Relaxed structures: Ba4Hf3S10

In Ba4Hf3S10, every S atom was replaced by Se or Te. Each began in the structure of Ba4Hf3S10, and the atoms and the lattice relaxed within its symmetry.

Ba4Hf3S10 (I4/mmm), relaxed in PBEsol (VASP):
{"group": "I4/mmm", "cell": {"a": 4.928, "c": 35.117}, "sites": [["Ba", "4e", 0, 0, 0.3003], ["Ba", "4e", 0, 0, 0.4324], ["Hf", "2a", 0, 0, 0], ["Hf", "4e", 0, 0, 0.1428], ["S", "4c", 0, 0.5, 0], ["S", "4e", 0, 0, 0.0705], ["S", "4e", 0, 0, 0.213], ["S", "8g", 0, 0.5, 0.1389]]}

Ba4Hf3Se10 (I4/mmm), unstable to distortion according to a learned potential, relaxed in r2SCAN (VASP):
{"group": "I4/mmm", "cell": {"a": 5.198, "c": 37.071}, "sites": [["Ba", "4e", 0, 0, 0.3006], ["Ba", "4e", 0, 0, 0.4328], ["Hf", "2a", 0, 0, 0], ["Hf", "4e", 0, 0, 0.1435], ["Se", "4c", 0, 0.5, 0], ["Se", "4e", 0, 0, 0.0706], ["Se", "4e", 0, 0, 0.2135], ["Se", "8g", 0, 0.5, 0.1391]]}

Ba4Hf3Se10 (I4/mmm), unstable to distortion according to a learned potential, relaxed in PBEsol (VASP):
{"group": "I4/mmm", "cell": {"a": 5.151, "c": 36.582}, "sites": [["Ba", "4e", 0, 0, 0.3014], ["Ba", "4e", 0, 0, 0.4332], ["Hf", "2a", 0, 0, 0], ["Hf", "4e", 0, 0, 0.1443], ["Se", "4c", 0, 0.5, 0], ["Se", "4e", 0, 0, 0.0709], ["Se", "4e", 0, 0, 0.2145], ["Se", "8g", 0, 0.5, 0.1388]]}

Ba4Hf3Te10 (I4/mmm), unstable to distortion according to a learned potential, relaxed in PBEsol (VASP):
{"group": "I4/mmm", "cell": {"a": 5.54, "c": 38.954}, "sites": [["Ba", "4e", 0, 0, 0.3051], ["Ba", "4e", 0, 0, 0.4352], ["Hf", "2a", 0, 0, 0], ["Hf", "4e", 0, 0, 0.1475], ["Te", "4c", 0, 0.5, 0], ["Te", "4e", 0, 0, 0.0717], ["Te", "4e", 0, 0, 0.2176], ["Te", "8g", 0, 0.5, 0.1376]]}

Ba4Hf3Se10 (I4/mmm), held on the lattice of Ba4Hf3S10, relaxed in r2SCAN (VASP):
{"group": "I4/mmm", "cell": {"a": 4.973, "c": 35.568}, "sites": [["Ba", "4e", 0, 0, 0.3012], ["Ba", "4e", 0, 0, 0.4325], ["Hf", "2a", 0, 0, 0], ["Hf", "4e", 0, 0, 0.1451], ["Se", "4c", 0, 0.5, 0], ["Se", "4e", 0, 0, 0.0713], ["Se", "4e", 0, 0, 0.2162], ["Se", "8g", 0, 0.5, 0.138]]}

Ba4Hf3Se10 (I4/mmm), held on the lattice of Ba4Hf3S10, relaxed in PBEsol (VASP):
{"group": "I4/mmm", "cell": {"a": 4.928, "c": 35.113}, "sites": [["Ba", "4e", 0, 0, 0.3027], ["Ba", "4e", 0, 0, 0.4329], ["Hf", "2a", 0, 0, 0], ["Hf", "4e", 0, 0, 0.1463], ["Se", "4c", 0, 0.5, 0], ["Se", "4e", 0, 0, 0.0717], ["Se", "4e", 0, 0, 0.2175], ["Se", "8g", 0, 0.5, 0.1369]]}
